Relaxed structures: BeS

Biaxial strain was applied to BeS in the (110) plane. Positive strain is tensile. The atoms and the rest of the lattice relaxed, so that the only stress is the imposed one.

BeS (F-43m), relaxed in OFR2 (VASP):
{"group": "F-43m", "cell": {"a": 4.859}, "sites": [["Be", "4a", 0, 0, 0], ["S", "4d", 0.25, 0.25, 0.75]]}

BeS (F-43m), relaxed in sX-LDA (VASP):
{"group": "F-43m", "cell": {"a": 4.808}, "sites": [["Be", "4a", 0, 0, 0], ["S", "4c", 0.25, 0.25, 0.25]]}

BeS (F-43m), -1% biaxial strain in the (110) plane, relaxed in HSE06 (our DFT code):
{"group": "Imm2", "cell": {"a": 3.397, "b": 3.448, "c": 4.804}, "sites": [["Be", "2a", 0, 0, 0.9992], ["S", "2b", 0, 0.5, 0.7508]]}

BeS (F-43m), -1% biaxial strain in the (110) plane, relaxed in OFR2 (VASP):
{"group": "Imm2", "cell": {"a": 3.402, "b": 3.453, "c": 4.811}, "sites": [["Be", "2a", 0, 0, 0.0008], ["S", "2b", 0, 0.5, 0.2492]]}

BeS (F-43m), -1% biaxial strain in the (110) plane, relaxed in r2SCAN+D3(BJ)-ATM (our DFT code):
{"group": "Imm2", "cell": {"a": 3.395, "b": 3.446, "c": 4.801}, "sites": [["Be", "2a", 0, 0, 0.9992], ["S", "2b", 0, 0.5, 0.7508]]}

BeS (F-43m), -1% biaxial strain in the (110) plane, relaxed in sX-LDA (VASP):
{"group": "Imm2", "cell": {"a": 3.366, "b": 3.417, "c": 4.76}, "sites": [["Be", "2a", 0, 0, 0.9991], ["S", "2b", 0, 0.5, 0.7509]]}

BeS (F-43m), +1% biaxial strain in the (110) plane, relaxed in HSE06 (our DFT code):
{"group": "Imm2", "cell": {"a": 3.416, "b": 3.466, "c": 4.901}, "sites": [["Be", "2a", 0, 0, 0.0007], ["S", "2b", 0, 0.5, 0.2493]]}

BeS (F-43m), +1% biaxial strain in the (110) plane, relaxed in OFR2 (VASP):
{"group": "Imm2", "cell": {"a": 3.421, "b": 3.47, "c": 4.908}, "sites": [["Be", "2a", 0, 0, 0.9993], ["S", "2b", 0, 0.5, 0.7507]]}

BeS (F-43m), +1% biaxial strain in the (110) plane, relaxed in r2SCAN+D3(BJ)-ATM (our DFT code):
{"group": "Imm2", "cell": {"a": 3.415, "b": 3.464, "c": 4.898}, "sites": [["Be", "2a", 0, 0, 0.9993], ["S", "2b", 0, 0.5, 0.7507]]}

BeS (F-43m), +1% biaxial strain in the (110) plane, relaxed in sX-LDA (VASP):
{"group": "Imm2", "cell": {"a": 3.384, "b": 3.434, "c": 4.856}, "sites": [["Be", "2a", 0, 0, 0.9993], ["S", "2b", 0, 0.5, 0.7507]]}

BeS (F-43m), +2% biaxial strain in the (110) plane, relaxed in HSE06 (our DFT code):
{"group": "Imm2", "cell": {"a": 3.403, "b": 3.5, "c": 4.95}, "sites": [["Be", "2a", 0, 0, 0.9988], ["S", "2b", 0, 0.5, 0.7512]]}

BeS (F-43m), +2% biaxial strain in the (110) plane, relaxed in WC (GPAW):
{"group": "Imm2", "cell": {"a": 3.399, "b": 3.499, "c": 4.949}, "sites": [["Be", "2a", 0, 0, 0.9985], ["S", "2b", 0, 0.5, 0.7515]]}

BeS (F-43m), +2% biaxial strain in the (110) plane, relaxed in OFR2 (VASP):
{"group": "Imm2", "cell": {"a": 3.407, "b": 3.505, "c": 4.957}, "sites": [["Be", "2a", 0, 0, 0.9988], ["S", "2b", 0, 0.5, 0.7512]]}

BeS (F-43m), +2% biaxial strain in the (110) plane, relaxed in r2SCAN+D3(BJ)-ATM (our DFT code):
{"group": "Imm2", "cell": {"a": 3.401, "b": 3.498, "c": 4.947}, "sites": [["Be", "2a", 0, 0, 0.9988], ["S", "2b", 0, 0.5, 0.7512]]}

BeS (F-43m), +2% biaxial strain in the (110) plane, relaxed in sX-LDA (VASP):
{"group": "Imm2", "cell": {"a": 3.371, "b": 3.468, "c": 4.904}, "sites": [["Be", "2a", 0, 0, 0.0013], ["S", "2b", 0, 0.5, 0.2487]]}

BeS (F-43m), +2% biaxial strain in the (110) plane, other dimensions held, relaxed in HSE06 (our DFT code):
{"group": "Imm2", "cell": {"a": 3.431, "b": 3.5, "c": 4.95}, "sites": [["Be", "2a", 0, 0, 0.9992], ["S", "2b", 0, 0.5, 0.7508]]}

BeS (F-43m), +2% biaxial strain in the (110) plane, other dimensions held, relaxed in OFR2 (VASP):
{"group": "Imm2", "cell": {"a": 3.436, "b": 3.505, "c": 4.957}, "sites": [["Be", "2a", 0, 0, 0.9992], ["S", "2b", 0, 0.5, 0.7508]]}

BeS (F-43m), +2% biaxial strain in the (110) plane, other dimensions held, relaxed in r2SCAN+D3(BJ)-ATM (our DFT code):
{"group": "Imm2", "cell": {"a": 3.429, "b": 3.498, "c": 4.947}, "sites": [["Be", "2a", 0, 0, 0.9992], ["S", "2b", 0, 0.5, 0.7508]]}

BeS (F-43m), +2% biaxial strain in the (110) plane, other dimensions held, relaxed in sX-LDA (VASP):
{"group": "Imm2", "cell": {"a": 3.4, "b": 3.468, "c": 4.904}, "sites": [["Be", "2a", 0, 0, 0.0009], ["S", "2b", 0, 0.5, 0.2491]]}
